Relaxed structures: VCoSi

In VCoSi, every V atom was replaced by Nb, Hf or Ta. Each began in the structure of VCoSi, and the atoms and the lattice relaxed within its symmetry.

VCoSi (R-3m), relaxed in PBEsol (our DFT code):
{"group": "R-3m", "cell": {"a": 3.732, "c": 19.649}, "sites": [["Co", "3a", 0, 0, 0], ["Co", "3b", 0, 0, 0.5], ["Si", "6c", 0, 0, 0.376], ["V", "6c", 0, 0, 0.1201]]}

VCoSi (R-3m), relaxed in r2SCAN-L (VASP):
{"group": "R-3m", "cell": {"a": 3.753, "c": 19.821}, "sites": [["Co", "3a", 0, 0, 0], ["Co", "3b", 0, 0, 0.5], ["Si", "6c", 0, 0, 0.3764], ["V", "6c", 0, 0, 0.1198]]}

VCoSi (R-3m), relaxed in HSE06 (our DFT code):
{"group": "R-3m", "cell": {"a": 3.73, "c": 19.536}, "sites": [["Co", "3a", 0, 0, 0], ["Co", "3b", 0, 0, 0.5], ["Si", "6c", 0, 0, 0.3762], ["V", "6c", 0, 0, 0.1197]]}

VCoSi (R-3m), relaxed in HISS+SOC (our DFT code):
{"group": "R-3m", "cell": {"a": 3.724, "c": 19.311}, "sites": [["Co", "3a", 0, 0, 0], ["Co", "3b", 0, 0, 0.5], ["Si", "6c", 0, 0, 0.376], ["V", "6c", 0, 0, 0.1194]]}

VCoSi (R-3m), relaxed in LDA (SIESTA):
{"group": "R-3m", "cell": {"a": 3.709, "c": 19.491}, "sites": [["Co", "3a", 0, 0, 0], ["Co", "3b", 0, 0, 0.5], ["Si", "6c", 0, 0, 0.3758], ["V", "6c", 0, 0, 0.1202]]}

NbCoSi (R-3m), relaxed in PBEsol (our DFT code):
{"group": "R-3m", "cell": {"a": 3.817, "c": 21.263}, "sites": [["Co", "3a", 0, 0, 0], ["Co", "3b", 0, 0, 0.5], ["Nb", "6c", 0, 0, 0.1174], ["Si", "6c", 0, 0, 0.3708]]}

NbCoSi (R-3m), relaxed in HSE06 (our DFT code):
{"group": "R-3m", "cell": {"a": 3.82, "c": 21.207}, "sites": [["Co", "3a", 0, 0, 0], ["Co", "3b", 0, 0, 0.5], ["Nb", "6c", 0, 0, 0.1177], ["Si", "6c", 0, 0, 0.3711]]}

HfCoSi (R-3m), unstable to distortion according to a learned potential, relaxed in r2SCAN (our DFT code):
{"group": "R-3m", "cell": {"a": 3.845, "c": 22.541}, "sites": [["Co", "3a", 0, 0, 0], ["Co", "3b", 0, 0, 0.5], ["Hf", "6c", 0, 0, 0.114], ["Si", "6c", 0, 0, 0.3663]]}

HfCoSi (R-3m), unstable to distortion according to a learned potential, relaxed in PBEsol (our DFT code):
{"group": "R-3m", "cell": {"a": 3.841, "c": 22.312}, "sites": [["Co", "3a", 0, 0, 0], ["Co", "3b", 0, 0, 0.5], ["Hf", "6c", 0, 0, 0.1142], ["Si", "6c", 0, 0, 0.3671]]}

HfCoSi (R-3m), unstable to distortion according to a learned potential, relaxed in HSE06 (our DFT code):
{"group": "R-3m", "cell": {"a": 3.837, "c": 22.553}, "sites": [["Co", "3a", 0, 0, 0], ["Co", "3b", 0, 0, 0.5], ["Hf", "6c", 0, 0, 0.1136], ["Si", "6c", 0, 0, 0.367]]}

TaCoSi (R-3m), relaxed in PBEsol (our DFT code):
{"group": "R-3m", "cell": {"a": 3.839, "c": 21.044}, "sites": [["Co", "3a", 0, 0, 0], ["Co", "3b", 0, 0, 0.5], ["Si", "6c", 0, 0, 0.3713], ["Ta", "6c", 0, 0, 0.1183]]}

TaCoSi (R-3m), relaxed in r2SCAN-L (VASP):
{"group": "R-3m", "cell": {"a": 3.864, "c": 21.19}, "sites": [["Co", "3a", 0, 0, 0], ["Co", "3b", 0, 0, 0.5], ["Si", "6c", 0, 0, 0.372], ["Ta", "6c", 0, 0, 0.1184]]}

TaCoSi (R-3m), relaxed in HSE06 (our DFT code):
{"group": "R-3m", "cell": {"a": 3.843, "c": 21.047}, "sites": [["Co", "3a", 0, 0, 0], ["Co", "3b", 0, 0, 0.5], ["Si", "6c", 0, 0, 0.3719], ["Ta", "6c", 0, 0, 0.1184]]}

TaCoSi (R-3m), relaxed in HISS+SOC (our DFT code):
{"group": "R-3m", "cell": {"a": 3.83, "c": 20.923}, "sites": [["Co", "3a", 0, 0, 0], ["Co", "3b", 0, 0, 0.5], ["Si", "6c", 0, 0, 0.3722], ["Ta", "6c", 0, 0, 0.1184]]}

TaCoSi (R-3m), relaxed in LDA (SIESTA):
{"group": "R-3m", "cell": {"a": 3.812, "c": 20.867}, "sites": [["Co", "3a", 0, 0, 0], ["Co", "3b", 0, 0, 0.5], ["Si", "6c", 0, 0, 0.3714], ["Ta", "6c", 0, 0, 0.1184]]}

HfCoSi (R-3m), held on the lattice of VCoSi, relaxed in r2SCAN (our DFT code):
{"group": "R-3m", "cell": {"a": 3.747, "c": 19.69}, "sites": [["Co", "3a", 0, 0, 0], ["Co", "3b", 0, 0, 0.5], ["Hf", "6c", 0, 0, 0.116], ["Si", "6c", 0, 0, 0.3677]]}

HfCoSi (R-3m), held on the lattice of VCoSi, relaxed in PBEsol (our DFT code):
{"group": "R-3m", "cell": {"a": 3.732, "c": 19.647}, "sites": [["Co", "3a", 0, 0, 0], ["Co", "3b", 0, 0, 0.5], ["Hf", "6c", 0, 0, 0.1161], ["Si", "6c", 0, 0, 0.3683]]}

HfCoSi (R-3m), held on the lattice of VCoSi, relaxed in HSE06 (our DFT code):
{"group": "R-3m", "cell": {"a": 3.73, "c": 19.536}, "sites": [["Co", "3a", 0, 0, 0], ["Co", "3b", 0, 0, 0.5], ["Hf", "6c", 0, 0, 0.1159], ["Si", "6c", 0, 0, 0.368]]}
